Relaxed structures: Ga2TeS

Biaxial strain was applied to Ga2TeS in the (0001) plane. Positive strain is tensile. Indices refer to the conventional cell of the ordered crystal (P-6m2). The atoms and the rest of the lattice relaxed, so that the only stress is the imposed one.

Ga2TeS (P-6m2), relaxed in PBE+D3(BJ) (VASP):
{"group": "P-6m2", "cell": {"a": 3.849, "c": 16.004}, "sites": [["Ga", "2g", 0, 0, 0.4242], ["Ga", "2i", "2/3", "1/3", 0.0768], ["S", "2g", 0, 0, 0.1369], ["Te", "2i", "2/3", "1/3", 0.3375]]}

Ga2TeS (P-6m2), relaxed in r2SCAN+rVV10 (VASP):
{"group": "P-6m2", "cell": {"a": 3.84, "c": 16.214}, "sites": [["Ga", "2g", 0, 0, 0.4255], ["Ga", "2i", "2/3", "1/3", 0.0753], ["S", "2g", 0, 0, 0.1337], ["Te", "2i", "2/3", "1/3", 0.3413]]}

Ga2TeS (P-6m2), -1.5% biaxial strain in the (0001) plane, relaxed in PBE+D3(BJ) (VASP):
{"group": "P-6m2", "cell": {"a": 3.792, "c": 16.139}, "sites": [["Ga", "2g", 0, 0, 0.425], ["Ga", "2i", "2/3", "1/3", 0.0761], ["S", "2g", 0, 0, 0.1375], ["Te", "2i", "2/3", "1/3", 0.3372]]}

Ga2TeS (P-6m2), -0.75% biaxial strain in the (0001) plane, relaxed in PBE+D3(BJ) (VASP):
{"group": "P-6m2", "cell": {"a": 3.82, "c": 16.079}, "sites": [["Ga", "2g", 0, 0, 0.4247], ["Ga", "2i", "2/3", "1/3", 0.0764], ["S", "2g", 0, 0, 0.1372], ["Te", "2i", "2/3", "1/3", 0.3374]]}

Ga2TeS (P-6m2), +0.75% biaxial strain in the (0001) plane, relaxed in PBE+D3(BJ) (VASP):
{"group": "P-6m2", "cell": {"a": 3.878, "c": 15.923}, "sites": [["Ga", "2g", 0, 0, 0.4238], ["Ga", "2i", "2/3", "1/3", 0.0773], ["S", "2g", 0, 0, 0.1367], ["Te", "2i", "2/3", "1/3", 0.3375]]}

Ga2TeS (P-6m2), +1.5% biaxial strain in the (0001) plane, relaxed in PBE+D3(BJ) (VASP):
{"group": "P-6m2", "cell": {"a": 3.907, "c": 15.804}, "sites": [["Ga", "2g", 0, 0, 0.4231], ["Ga", "2i", "2/3", "1/3", 0.0779], ["S", "2g", 0, 0, 0.1367], ["Te", "2i", "2/3", "1/3", 0.3374]]}

Ga2TeS (P-6m2), +1.5% biaxial strain in the (0001) plane, relaxed in r2SCAN+rVV10 (VASP):
{"group": "P-6m2", "cell": {"a": 3.897, "c": 16.049}, "sites": [["Ga", "2g", 0, 0, 0.4247], ["Ga", "2i", "2/3", "1/3", 0.0762], ["S", "2g", 0, 0, 0.1333], ["Te", "2i", "2/3", "1/3", 0.3414]]}

Ga2TeS (P-6m2), +1.5% biaxial strain in the (0001) plane, other dimensions held, relaxed in PBE+D3(BJ) (VASP):
{"group": "P-6m2", "cell": {"a": 3.907, "c": 16.004}, "sites": [["Ga", "2g", 0, 0, 0.424], ["Ga", "2i", "2/3", "1/3", 0.0771], ["S", "2g", 0, 0, 0.1355], ["Te", "2i", "2/3", "1/3", 0.3389]]}
